Relaxed structures: Bi3Sb3Se4Te5

In Bi3Sb3Se4Te5, one Se atom in 8 (next to 3 Bi) was replaced by P or As. All runs used one cell of 30 atoms, in which the atoms and the lattice relaxed.

Bi3Sb3Se4Te5 (P1), relaxed in r2SCAN+D3(BJ):
30
Lattice="-0.0038 8.4376 -0.0145 -2.4271 -0.0152 10.2593 10.9732 -2.1143 0.017" pbc="T T T"
Se 3.653 2.106 0.033
Se 3.651 6.325 0.025
Te 7.303 0 0.161
Te 7.301 4.219 0.154
Bi 2.503 0 1.936
Bi 2.501 4.218 1.928
Sb 9.862 -0.002 2.022
Sb 9.861 4.216 2.014
Sb 6.007 2.107 2.096
Sb 6.005 6.325 2.089
Se 1.244 2.111 3.458
Se 1.243 6.33 3.45
Se 4.881 0.004 3.574
Se 4.879 4.223 3.567
Te 8.535 2.108 3.68
Te 8.533 6.327 3.673
Te 0.028 -0.021 6.492
Te 7.35 -0.021 6.538
Te 0.026 4.198 6.485
Te 7.348 4.198 6.531
Se 3.588 2.088 6.81
Se 3.586 6.307 6.803
Sb -1.193 2.089 8.188
Sb -1.195 6.308 8.181
Bi 6.023 2.09 8.291
Bi 6.021 6.309 8.284
Bi 2.429 -0.017 8.38
Bi 2.428 4.202 8.373
Te -2.405 -0.016 10.225
Te -2.407 4.202 10.217

Bi3Sb3Se4Te5 (P1), relaxed in PBE+D3(BJ):
30
Lattice="-0.0054 8.4238 -0.0167 -2.4337 -0.0179 9.9244 10.9696 -2.113 0.0091" pbc="T T T"
Se 3.647 2.101 0.016
Se 3.644 6.313 0.007
Te 7.297 0 0.178
Te 7.294 4.212 0.169
Bi 2.501 -0.003 1.935
Bi 2.498 4.209 1.927
Sb 9.857 -0.005 1.988
Sb 9.854 4.206 1.979
Sb 5.977 2.102 2.073
Sb 5.974 6.314 2.064
Se 1.249 2.106 3.472
Se 1.246 6.318 3.464
Se 4.867 0.002 3.591
Se 4.864 4.214 3.583
Te 8.525 6.314 3.644
Te 8.528 2.102 3.652
Te 0.029 4.188 6.149
Te 0.032 -0.024 6.158
Te 7.339 -0.025 6.206
Te 7.336 4.187 6.197
Se 3.583 2.082 6.442
Se 3.581 6.294 6.434
Sb -1.174 2.083 7.889
Sb -1.177 6.295 7.881
Bi 2.429 -0.019 8.038
Bi 6.009 2.085 7.958
Bi 2.427 4.193 8.03
Bi 6.006 6.297 7.95
Te -2.409 -0.021 9.88
Te -2.412 4.191 9.872

P substituting for Se (next to 3 Bi) in Bi3Sb3Se4Te5 (P1), 1 in 8, relaxed in r2SCAN+D3(BJ):
30
Lattice="0.0013 8.3456 -0.0332 -2.4361 -0.0367 10.1765 10.99 -2.0842 0.0154" pbc="T T T"
Te 7.317 4.178 0.13
Se 3.696 6.254 0.069
Te 7.318 -0.001 0.162
Se 3.724 2.09 0.221
Bi 2.468 0.019 1.906
Bi 2.513 4.167 1.943
Sb 5.94 2.082 1.994
Sb 9.882 0.014 2.085
Sb 9.912 4.172 2.065
Sb 5.962 6.275 2.082
Se 1.228 2.096 3.512
Se 1.205 6.274 3.504
Se 4.895 -0.008 3.582
Se 4.884 4.207 3.58
Te 8.581 2.103 3.706
Te 8.554 6.268 3.692
Te 0.033 -0.062 6.373
Te 7.372 -0.035 6.433
Te 0.023 4.144 6.368
Te 7.363 4.117 6.43
P 3.592 6.212 6.641
Se 3.647 2.037 6.67
Sb -1.211 2.029 8.052
Sb -1.217 6.228 8.105
Bi 5.881 6.213 8.057
Bi 2.502 -0.145 8.165
Bi 6.01 2.053 8.246
Bi 2.502 4.234 8.152
Te -2.408 -0.028 10.148
Te -2.395 4.132 10.13

P substituting for Se (next to 3 Bi) in Bi3Sb3Se4Te5 (P1), 1 in 8, relaxed in PBE+D3(BJ):
30
Lattice="-0.0194 8.3101 -0.0471 -2.4757 -0.0489 9.8049 11.0425 -2.1028 -0.013" pbc="T T T"
Se 3.677 6.216 -0.006
Se 3.688 2.064 0.1
Te 7.336 -0.011 0.187
Te 7.329 4.152 0.158
Bi 2.487 0.005 1.873
Bi 2.518 4.124 1.898
Sb 9.912 -0.039 1.974
Sb 5.938 2.07 2.015
Sb 9.93 4.117 1.971
Sb 5.939 6.235 2.048
Se 1.233 2.069 3.481
Se 1.216 6.221 3.471
Se 4.863 -0.016 3.607
Te 8.55 2.058 3.621
Se 4.851 4.168 3.603
Te 8.539 6.212 3.608
Te 0.033 -0.07 6.019
Te 0.013 4.101 6.007
Te 7.397 -0.064 6.093
Te 7.366 4.082 6.059
Se 3.647 2.013 6.25
P 3.59 6.173 6.216
Sb -1.191 6.186 7.747
Bi 5.861 6.18 7.694
Bi 2.514 -0.153 7.783
Sb -1.16 2.007 7.775
Bi 2.505 4.198 7.76
Bi 6.01 2.029 7.855
Te 8.547 6.152 9.718
Te -2.462 4.101 9.759

As substituting for Se (next to 3 Bi) in Bi3Sb3Se4Te5 (P1), 1 in 8, relaxed in r2SCAN+D3(BJ):
30
Lattice="0.0009 8.3598 -0.0318 -2.4403 -0.0354 10.1664 11.0077 -2.0886 0.0145" pbc="T T T"
Te 7.323 4.19 0.126
Se 3.703 6.264 0.08
Te 7.326 -0.006 0.16
Se 3.722 2.091 0.23
Bi 2.471 0.017 1.912
Bi 2.517 4.175 1.949
Sb 5.957 2.081 1.98
Sb 9.896 0.011 2.091
Sb 9.92 4.179 2.064
Sb 5.963 6.286 2.086
Se 1.225 2.1 3.513
Se 1.197 6.281 3.505
Se 4.911 -0.011 3.58
Se 4.892 4.216 3.58
Te 8.59 2.105 3.7
Te 8.565 6.275 3.691
Te 0.027 -0.051 6.377
Te 7.392 -0.028 6.434
Te 0.015 4.146 6.37
Te 7.392 4.119 6.437
As 3.597 6.223 6.502
Se 3.647 2.043 6.669
Bi 5.926 6.224 8.035
Sb -1.212 2.037 8.055
Bi 2.495 4.219 8.139
Sb -1.207 6.241 8.119
Bi 2.496 -0.12 8.153
Bi 6.019 2.059 8.259
Te -2.406 -0.028 10.147
Te -2.403 4.142 10.127

As substituting for Se (next to 3 Bi) in Bi3Sb3Se4Te5 (P1), 1 in 8, relaxed in PBE+D3(BJ):
30
Lattice="-0.0158 8.3271 -0.0384 -2.4807 -0.0398 9.7954 11.0586 -2.1024 -0.0167" pbc="T T T"
Se 3.687 6.232 0.01
Se 3.689 2.071 0.119
Te 7.347 -0.014 0.185
Te 7.339 4.166 0.157
Bi 2.489 0.006 1.881
Bi 2.524 4.136 1.908
Sb 9.927 -0.032 1.977
Sb 5.957 2.071 2
Sb 9.937 4.133 1.972
Sb 5.948 6.248 2.053
Se 1.232 2.077 3.483
Se 1.21 6.235 3.478
Se 4.881 -0.015 3.604
Te 8.564 2.066 3.615
Se 4.865 4.175 3.605
Te 8.553 6.227 3.612
Te 0.026 -0.052 6.025
Te 0.005 4.114 6.016
Te 7.415 -0.048 6.092
Te 7.393 4.099 6.068
As 3.595 6.197 6.072
Se 3.643 2.03 6.253
Bi 5.905 6.202 7.682
Bi 2.504 -0.118 7.777
Sb -1.168 2.023 7.778
Bi 2.495 4.196 7.754
Sb -1.181 6.209 7.766
Bi 6.021 2.043 7.859
Te -2.488 8.281 9.741
Te -2.469 4.12 9.761
